Relaxed structures: BaAl2HfO6

In BaAl2HfO6, every Hf atom was replaced by Ti, Zr or Sn. Each began in the structure of BaAl2HfO6, and the atoms and the lattice relaxed within its symmetry.

BaAl2TiO6 (P4/mmm), held on the lattice of BaAl2HfO6, relaxed in PBE (VASP):
{"group": "P4/mmm", "cell": {"a": 3.775, "c": 7.524}, "sites": [["Al", "2g", 0, 0, 0.2615], ["Ba", "1c", 0.5, 0.5, 0], ["O", "1a", 0, 0, 0], ["O", "1b", 0, 0, 0.5], ["O", "4i", 0, 0.5, 0.2909], ["Ti", "1d", 0.5, 0.5, 0.5]]}
